Relaxed structures: Cu2ZnTiS4

The crystal structure of Cu2ZnTiS4 was changed from I-42m to Pmn21 or I-4. The composition was held, and the atoms and the lattice relaxed within each structure's symmetry.

Cu2ZnTiS4 (I-4), relaxed in PBEsol:
{"group": "I-4", "cell": {"a": 5.274, "c": 10.557}, "sites": [["Cu", "2a", 0, 0, 0], ["Cu", "2d", 0, 0.5, 0.75], ["S", "8g", 0.2448, 0.7472, 0.8758], ["Ti", "2b", 0, 0, 0.5], ["Zn", "2c", 0, 0.5, 0.25]]}
